Relaxed structures: ZrCoSi

In ZrCoSi, a fraction x of the Zr atoms was replaced by Ti. Every composition used one cell of 12 atoms with 4 of these sites, and the atoms and the lattice relaxed.

ZrCoSi (P4/nmm), relaxed in LDA (VASP):
{"group": "P4/nmm", "origin": 2, "cell": {"a": 3.703, "c": 6.281}, "sites": [["Co", "2a", 0.25, 0.75, 0], ["Si", "2c", 0.25, 0.25, 0.2161], ["Zr", "2c", 0.25, 0.25, 0.6702]]}

ZrCoSi (P4/nmm), relaxed in OFR2 (VASP):
{"group": "P4/nmm", "origin": 2, "cell": {"a": 3.725, "c": 6.357}, "sites": [["Co", "2a", 0.25, 0.75, 0], ["Si", "2c", 0.25, 0.25, 0.2153], ["Zr", "2c", 0.25, 0.25, 0.6703]]}

Zr3TiCo4Si4 (I4mm), relaxed in PBEsol (our DFT code):
{"group": "I4mm", "cell": {"a": 5.214, "c": 12.585}, "sites": [["Co", "8c", 0.2491, 0.2491, 0.751], ["Si", "2a", 0, 0, 0.1402], ["Si", "2a", 0, 0, 0.6419], ["Si", "4b", 0, 0.5, 0.3604], ["Ti", "2a", 0, 0, 0.9095], ["Zr", "2a", 0, 0, 0.4166], ["Zr", "4b", 0, 0.5, 0.0835]]}

ZrTiCo2Si2 (Imma), relaxed in PBEsol (our DFT code):
{"group": "Imma", "cell": {"a": 5.168, "b": 5.169, "c": 12.444}, "sites": [["Co", "8g", 0.25, 0.0006, 0.25], ["Si", "4e", 0, 0.25, 0.36], ["Si", "4e", 0, 0.25, 0.8641], ["Ti", "4e", 0, 0.25, 0.0894], ["Zr", "4e", 0, 0.25, 0.582]]}

ZrTiCo2Si2 (Imma), relaxed in LDA (VASP):
{"group": "Imma", "cell": {"a": 5.139, "b": 5.139, "c": 12.34}, "sites": [["Co", "8g", 0.25, 0.0003, 0.75], ["Si", "4e", 0, 0.25, 0.3646], ["Si", "4e", 0, 0.25, 0.8599], ["Ti", "4e", 0, 0.25, 0.5901], ["Zr", "4e", 0, 0.25, 0.0821]]}

ZrTiCo2Si2 (Imma), relaxed in OFR2 (VASP):
{"group": "Imma", "cell": {"a": 5.177, "b": 5.18, "c": 12.442}, "sites": [["Co", "8g", 0.25, 0.0009, 0.25], ["Si", "4e", 0, 0.25, 0.3599], ["Si", "4e", 0, 0.25, 0.8636], ["Ti", "4e", 0, 0.25, 0.09], ["Zr", "4e", 0, 0.25, 0.5823]]}

ZrTiCo2Si2 (Imma), relaxed in HSE06 (our DFT code):
{"group": "Imma", "cell": {"a": 5.176, "b": 5.18, "c": 12.442}, "sites": [["Co", "8g", 0.25, 0.0011, 0.75], ["Si", "4e", 0, 0.25, 0.1387], ["Si", "4e", 0, 0.25, 0.642], ["Ti", "4e", 0, 0.25, 0.9099], ["Zr", "4e", 0, 0.25, 0.4177]]}

ZrTiCo2Si2 (Imma), relaxed in HSE12s (our DFT code):
{"group": "Imma", "cell": {"a": 5.179, "b": 5.184, "c": 12.363}, "sites": [["Co", "8g", 0.25, 0.0012, 0.75], ["Si", "4e", 0, 0.25, 0.3607], ["Si", "4e", 0, 0.25, 0.8575], ["Ti", "4e", 0, 0.25, 0.5904], ["Zr", "4e", 0, 0.25, 0.0826]]}

ZrTi3Co4Si4 (I4mm), relaxed in PBEsol (our DFT code):
{"group": "I4mm", "cell": {"a": 5.12, "c": 12.283}, "sites": [["Co", "8c", 0.2496, 0.2496, 0.251], ["Si", "2a", 0, 0, 0.3683], ["Si", "2a", 0, 0, 0.8616], ["Si", "4b", 0, 0.5, 0.1358], ["Ti", "2a", 0, 0, 0.5887], ["Ti", "4b", 0, 0.5, 0.4126], ["Zr", "2a", 0, 0, 0.0803]]}

TiCoSi (P4/nmm), relaxed in LDA (VASP):
{"group": "P4/nmm", "origin": 2, "cell": {"a": 3.561, "c": 6.0}, "sites": [["Co", "2a", 0.25, 0.75, 0], ["Si", "2c", 0.25, 0.25, 0.7638], ["Ti", "2c", 0.25, 0.25, 0.3263]]}

TiCoSi (P4/nmm), relaxed in OFR2 (VASP):
{"group": "P4/nmm", "origin": 2, "cell": {"a": 3.593, "c": 6.043}, "sites": [["Co", "2a", 0.25, 0.75, 0], ["Si", "2c", 0.25, 0.25, 0.235], ["Ti", "2c", 0.25, 0.25, 0.6734]]}

TiCoSi (P4/nmm), relaxed in HSE06 (our DFT code):
{"group": "P4/nmm", "origin": 2, "cell": {"a": 3.591, "c": 6.033}, "sites": [["Co", "2a", 0.25, 0.75, 0], ["Si", "2c", 0.25, 0.25, 0.2307], ["Ti", "2c", 0.25, 0.25, 0.6729]]}

TiCoSi (P4/nmm), relaxed in HSE12s (our DFT code):
{"group": "P4/nmm", "origin": 2, "cell": {"a": 3.59, "c": 5.994}, "sites": [["Co", "2a", 0.25, 0.75, 0], ["Si", "2c", 0.25, 0.25, 0.2292], ["Ti", "2c", 0.25, 0.25, 0.6732]]}
